Relaxed structures: MgNiAu6

In MgNiAu6, one Ni atom in 4 was replaced by Co, Cu or Ag. All runs used one cell of 32 atoms, in which the atoms and the lattice relaxed.

MgNiAu6 (P4/mmm), relaxed in PBEsol:
{"group": "P4/mmm", "cell": {"a": 5.666, "c": 4.018}, "sites": [["Au", "2f", 0, 0.5, 0], ["Au", "4k", 0.254, 0.254, 0.5], ["Mg", "1a", 0, 0, 0], ["Ni", "1c", 0.5, 0.5, 0]]}

MgNiAu6 (P4/mmm), relaxed in r2SCAN:
{"group": "P4/mmm", "cell": {"a": 5.708, "c": 4.055}, "sites": [["Au", "2f", 0, 0.5, 0], ["Au", "4k", 0.2538, 0.2538, 0.5], ["Mg", "1a", 0, 0, 0], ["Ni", "1c", 0.5, 0.5, 0]]}

MgNiAu6 (P4/mmm), relaxed in HSE06:
{"group": "P4/mmm", "cell": {"a": 5.721, "c": 4.05}, "sites": [["Au", "2f", 0, 0.5, 0], ["Au", "4k", 0.2538, 0.2538, 0.5], ["Mg", "1a", 0, 0, 0], ["Ni", "1c", 0.5, 0.5, 0]]}

Co substituting for Ni in MgNiAu6 (P4/mmm), 1 in 4, spin-polarized, relaxed in PBEsol:
{"group": "I4/mmm", "cell": {"a": 8.017, "c": 16.085}, "sites": [["Au", "8f", 0.25, 0.25, 0.25], ["Au", "8h", 0.2496, 0.2496, 0.5], ["Au", "16n", 0, 0.2459, 0.3749], ["Au", "16n", 0, 0.2462, 0.125], ["Co", "2a", 0, 0, 0], ["Mg", "4c", 0, 0.5, 0], ["Mg", "4d", 0, 0.5, 0.25], ["Ni", "2b", 0, 0, 0.5], ["Ni", "4e", 0, 0, 0.2502]]}

Co substituting for Ni in MgNiAu6 (P4/mmm), 1 in 4, spin-polarized, relaxed in r2SCAN (doubtful):
{"group": "I4/mmm", "cell": {"a": 8.083, "c": 16.261}, "sites": [["Au", "8f", 0.25, 0.25, 0.25], ["Au", "8h", 0.2483, 0.2483, 0.5], ["Au", "16n", 0, 0.2461, 0.3746], ["Au", "16n", 0, 0.2473, 0.1254], ["Co", "2a", 0, 0, 0], ["Mg", "4c", 0, 0.5, 0], ["Mg", "4d", 0, 0.5, 0.25], ["Ni", "2b", 0, 0, 0.5], ["Ni", "4e", 0, 0, 0.2497]]}

Cu substituting for Ni in MgNiAu6 (P4/mmm), 1 in 4, relaxed in PBEsol:
{"group": "I4/mmm", "cell": {"a": 8.026, "c": 16.057}, "sites": [["Au", "8f", 0.25, 0.25, 0.25], ["Au", "8h", 0.2487, 0.2487, 0.5], ["Au", "16n", 0, 0.2458, 0.3747], ["Au", "16n", 0, 0.2467, 0.1253], ["Cu", "2a", 0, 0, 0], ["Mg", "4c", 0, 0.5, 0], ["Mg", "4d", 0, 0.5, 0.25], ["Ni", "2b", 0, 0, 0.5], ["Ni", "4e", 0, 0, 0.2496]]}

Cu substituting for Ni in MgNiAu6 (P4/mmm), 1 in 4, relaxed in r2SCAN:
{"group": "I4/mmm", "cell": {"a": 8.08, "c": 16.239}, "sites": [["Au", "8f", 0.25, 0.25, 0.25], ["Au", "8h", 0.2484, 0.2484, 0.5], ["Au", "16n", 0, 0.2462, 0.3747], ["Au", "16n", 0, 0.2471, 0.1253], ["Cu", "2a", 0, 0, 0], ["Mg", "4c", 0, 0.5, 0], ["Mg", "4d", 0, 0.5, 0.25], ["Ni", "2b", 0, 0, 0.5], ["Ni", "4e", 0, 0, 0.2494]]}

Cu substituting for Ni in MgNiAu6 (P4/mmm), 1 in 4, relaxed in HSE06:
{"group": "I4/mmm", "cell": {"a": 8.101, "c": 16.222}, "sites": [["Au", "8f", 0.25, 0.25, 0.25], ["Au", "8h", 0.2481, 0.2481, 0.5], ["Au", "16n", 0, 0.2461, 0.3746], ["Au", "16n", 0, 0.2473, 0.1253], ["Cu", "2a", 0, 0, 0], ["Mg", "4c", 0, 0.5, 0], ["Mg", "4d", 0, 0.5, 0.25], ["Ni", "2b", 0, 0, 0.5], ["Ni", "4e", 0, 0, 0.2493]]}

Ag substituting for Ni in MgNiAu6 (P4/mmm), 1 in 4, relaxed in PBEsol:
{"group": "I4/mmm", "cell": {"a": 8.033, "c": 16.181}, "sites": [["Ag", "2a", 0, 0, 0], ["Au", "8f", 0.25, 0.25, 0.25], ["Au", "8h", 0.2445, 0.2445, 0.5], ["Au", "16n", 0, 0.2454, 0.3741], ["Au", "16n", 0, 0.2497, 0.1269], ["Mg", "4c", 0, 0.5, 0], ["Mg", "4d", 0, 0.5, 0.25], ["Ni", "2b", 0, 0, 0.5], ["Ni", "4e", 0, 0, 0.2492]]}

Ag substituting for Ni in MgNiAu6 (P4/mmm), 1 in 4, relaxed in r2SCAN:
{"group": "I4/mmm", "cell": {"a": 8.094, "c": 16.347}, "sites": [["Ag", "2a", 0, 0, 0], ["Au", "8f", 0.25, 0.25, 0.25], ["Au", "8h", 0.2438, 0.2438, 0.5], ["Au", "16n", 0, 0.2457, 0.3739], ["Au", "16n", 0, 0.2503, 0.1271], ["Mg", "4c", 0, 0.5, 0], ["Mg", "4d", 0, 0.5, 0.25], ["Ni", "2b", 0, 0, 0.5], ["Ni", "4e", 0, 0, 0.2489]]}

Ag substituting for Ni in MgNiAu6 (P4/mmm), 1 in 4, relaxed in HSE06:
{"group": "I4/mmm", "cell": {"a": 8.116, "c": 16.32}, "sites": [["Ag", "2a", 0, 0, 0], ["Au", "8f", 0.25, 0.25, 0.25], ["Au", "8h", 0.244, 0.244, 0.5], ["Au", "16n", 0, 0.2456, 0.3739], ["Au", "16n", 0, 0.2503, 0.127], ["Mg", "4c", 0, 0.5, 0], ["Mg", "4d", 0, 0.5, 0.25], ["Ni", "2b", 0, 0, 0.5], ["Ni", "4e", 0, 0, 0.2489]]}
